Relaxed structures: Ge6SiC

In Ge6SiC, every Ge atom was replaced by Sn or Pb. Each began in the structure of Ge6SiC, and the atoms and the lattice relaxed within its symmetry.

Ge6SiC (P3m1), relaxed in mBEEF (VASP):
{"group": "P3m1", "cell": {"a": 3.8, "c": 12.542}, "sites": [["C", "1a", 0, 0, 0.909], ["Ge", "1a", 0, 0, 0.066], ["Ge", "1a", 0, 0, 0.4118], ["Ge", "1b", "1/3", "2/3", 0.1413], ["Ge", "1b", "1/3", "2/3", 0.337], ["Ge", "1c", "2/3", "1/3", 0.6687], ["Ge", "1c", "2/3", "1/3", 0.8647], ["Si", "1a", 0, 0, 0.6015]]}

Sn6SiC (P3m1), relaxed in PBEsol (VASP):
{"group": "P3m1", "cell": {"a": 4.239, "c": 14.296}, "sites": [["C", "1a", 0, 0, 0.9031], ["Si", "1a", 0, 0, 0.604], ["Sn", "1a", 0, 0, 0.0553], ["Sn", "1a", 0, 0, 0.4239], ["Sn", "1b", "1/3", "2/3", 0.1436], ["Sn", "1b", "1/3", "2/3", 0.3383], ["Sn", "1c", "2/3", "1/3", 0.6653], ["Sn", "1c", "2/3", "1/3", 0.8664]]}

Sn6SiC (P3m1), relaxed in mBEEF (VASP):
{"group": "P3m1", "cell": {"a": 4.274, "c": 14.288}, "sites": [["C", "1a", 0, 0, 0.9047], ["Si", "1a", 0, 0, 0.603], ["Sn", "1a", 0, 0, 0.058], ["Sn", "1a", 0, 0, 0.4216], ["Sn", "1b", "1/3", "2/3", 0.1437], ["Sn", "1b", "1/3", "2/3", 0.339], ["Sn", "1c", "2/3", "1/3", 0.6638], ["Sn", "1c", "2/3", "1/3", 0.8663]]}
